Relaxed structures: GeTiO3

In GeTiO3, every Ti atom was replaced by Si, Zr, Sn or Hf. Each began in the structure of GeTiO3, and the atoms and the lattice relaxed within its symmetry.

GeTiO3 (Pm-3m), unstable to distortion according to a learned potential, relaxed in HSE06 (VASP):
{"group": "Pm-3m", "cell": {"a": 3.841}, "sites": [["Ge", "1a", 0, 0, 0], ["O", "3c", 0, 0.5, 0.5], ["Ti", "1b", 0.5, 0.5, 0.5]]}

GeTiO3 (Pm-3m), unstable to distortion according to a learned potential, relaxed in rev-vdW-DF2+U (VASP):
{"group": "Pm-3m", "cell": {"a": 3.901}, "sites": [["Ge", "1a", 0, 0, 0], ["O", "3c", 0, 0.5, 0.5], ["Ti", "1b", 0.5, 0.5, 0.5]]}

GeTiO3 (Pm-3m), unstable to distortion according to a learned potential, relaxed in TM (VASP):
{"group": "Pm-3m", "cell": {"a": 3.867}, "sites": [["Ge", "1a", 0, 0, 0], ["O", "3c", 0, 0.5, 0.5], ["Ti", "1b", 0.5, 0.5, 0.5]]}

GeSiO3 (Pm-3m), unstable to distortion according to a learned potential, relaxed in HSE06 (VASP):
{"group": "Pm-3m", "cell": {"a": 3.569}, "sites": [["Ge", "1a", 0, 0, 0], ["O", "3c", 0, 0.5, 0.5], ["Si", "1b", 0.5, 0.5, 0.5]]}

GeSiO3 (Pm-3m), unstable to distortion according to a learned potential, relaxed in rev-vdW-DF2+U (VASP):
{"group": "Pm-3m", "cell": {"a": 3.597}, "sites": [["Ge", "1a", 0, 0, 0], ["O", "3c", 0, 0.5, 0.5], ["Si", "1b", 0.5, 0.5, 0.5]]}

GeSiO3 (Pm-3m), unstable to distortion according to a learned potential, relaxed in TM (VASP):
{"group": "Pm-3m", "cell": {"a": 3.578}, "sites": [["Ge", "1a", 0, 0, 0], ["O", "3c", 0, 0.5, 0.5], ["Si", "1b", 0.5, 0.5, 0.5]]}

GeZrO3 (Pm-3m), unstable to distortion according to a learned potential, relaxed in HSE06 (VASP):
{"group": "Pm-3m", "cell": {"a": 4.096}, "sites": [["Ge", "1a", 0, 0, 0], ["O", "3c", 0, 0.5, 0.5], ["Zr", "1b", 0.5, 0.5, 0.5]]}

GeZrO3 (Pm-3m), unstable to distortion according to a learned potential, relaxed in r2SCAN (VASP):
{"group": "Pm-3m", "cell": {"a": 4.11}, "sites": [["Ge", "1a", 0, 0, 0], ["O", "3c", 0, 0.5, 0.5], ["Zr", "1b", 0.5, 0.5, 0.5]]}

GeZrO3 (Pm-3m), unstable to distortion according to a learned potential, relaxed in rev-vdW-DF2+U (VASP):
{"group": "Pm-3m", "cell": {"a": 4.115}, "sites": [["Ge", "1a", 0, 0, 0], ["O", "3c", 0, 0.5, 0.5], ["Zr", "1b", 0.5, 0.5, 0.5]]}

GeZrO3 (Pm-3m), unstable to distortion according to a learned potential, relaxed in TM (VASP):
{"group": "Pm-3m", "cell": {"a": 4.11}, "sites": [["Ge", "1a", 0, 0, 0], ["O", "3c", 0, 0.5, 0.5], ["Zr", "1b", 0.5, 0.5, 0.5]]}

GeSnO3 (Pm-3m), unstable to distortion according to a learned potential, relaxed in HSE06 (VASP):
{"group": "Pm-3m", "cell": {"a": 4.003}, "sites": [["Ge", "1a", 0, 0, 0], ["O", "3c", 0, 0.5, 0.5], ["Sn", "1b", 0.5, 0.5, 0.5]]}

GeSnO3 (Pm-3m), unstable to distortion according to a learned potential, relaxed in r2SCAN (VASP):
{"group": "Pm-3m", "cell": {"a": 4.016}, "sites": [["Ge", "1a", 0, 0, 0], ["O", "3c", 0, 0.5, 0.5], ["Sn", "1b", 0.5, 0.5, 0.5]]}

GeSnO3 (Pm-3m), unstable to distortion according to a learned potential, relaxed in rev-vdW-DF2+U (VASP):
{"group": "Pm-3m", "cell": {"a": 4.036}, "sites": [["Ge", "1a", 0, 0, 0], ["O", "3c", 0, 0.5, 0.5], ["Sn", "1b", 0.5, 0.5, 0.5]]}

GeSnO3 (Pm-3m), unstable to distortion according to a learned potential, relaxed in TM (VASP):
{"group": "Pm-3m", "cell": {"a": 4.026}, "sites": [["Ge", "1a", 0, 0, 0], ["O", "3c", 0, 0.5, 0.5], ["Sn", "1b", 0.5, 0.5, 0.5]]}

GeHfO3 (Pm-3m), unstable to distortion according to a learned potential, relaxed in HSE06 (VASP):
{"group": "Pm-3m", "cell": {"a": 4.058}, "sites": [["Ge", "1a", 0, 0, 0], ["Hf", "1b", 0.5, 0.5, 0.5], ["O", "3c", 0, 0.5, 0.5]]}

GeHfO3 (Pm-3m), unstable to distortion according to a learned potential, relaxed in r2SCAN (VASP):
{"group": "Pm-3m", "cell": {"a": 4.065}, "sites": [["Ge", "1a", 0, 0, 0], ["Hf", "1b", 0.5, 0.5, 0.5], ["O", "3c", 0, 0.5, 0.5]]}

GeHfO3 (Pm-3m), unstable to distortion according to a learned potential, relaxed in rev-vdW-DF2+U (VASP):
{"group": "Pm-3m", "cell": {"a": 4.078}, "sites": [["Ge", "1a", 0, 0, 0], ["Hf", "1b", 0.5, 0.5, 0.5], ["O", "3c", 0, 0.5, 0.5]]}

GeHfO3 (Pm-3m), unstable to distortion according to a learned potential, relaxed in TM (VASP):
{"group": "Pm-3m", "cell": {"a": 4.068}, "sites": [["Ge", "1a", 0, 0, 0], ["Hf", "1b", 0.5, 0.5, 0.5], ["O", "3c", 0, 0.5, 0.5]]}

GeSiO3 (Pm-3m), held on the lattice of GeTiO3, relaxed in HSE06 (VASP):
{"group": "Pm-3m", "cell": {"a": 3.841}, "sites": [["Ge", "1a", 0, 0, 0], ["O", "3c", 0, 0.5, 0.5], ["Si", "1b", 0.5, 0.5, 0.5]]}

GeSiO3 (Pm-3m), held on the lattice of GeTiO3, relaxed in PBEsol (GPAW):
{"group": "Pm-3m", "cell": {"a": 3.842}, "sites": [["Ge", "1a", 0, 0, 0], ["O", "3c", 0, 0.5, 0.5], ["Si", "1b", 0.5, 0.5, 0.5]]}

GeSiO3 (Pm-3m), held on the lattice of GeTiO3, relaxed in r2SCAN (VASP):
{"group": "Pm-3m", "cell": {"a": 3.858}, "sites": [["Ge", "1a", 0, 0, 0], ["O", "3c", 0, 0.5, 0.5], ["Si", "1b", 0.5, 0.5, 0.5]]}

GeSiO3 (Pm-3m), held on the lattice of GeTiO3, relaxed in rev-vdW-DF2+U (VASP):
{"group": "Pm-3m", "cell": {"a": 3.901}, "sites": [["Ge", "1a", 0, 0, 0], ["O", "3c", 0, 0.5, 0.5], ["Si", "1b", 0.5, 0.5, 0.5]]}

GeSiO3 (Pm-3m), held on the lattice of GeTiO3, relaxed in TM (VASP):
{"group": "Pm-3m", "cell": {"a": 3.867}, "sites": [["Ge", "1a", 0, 0, 0], ["O", "3c", 0, 0.5, 0.5], ["Si", "1b", 0.5, 0.5, 0.5]]}
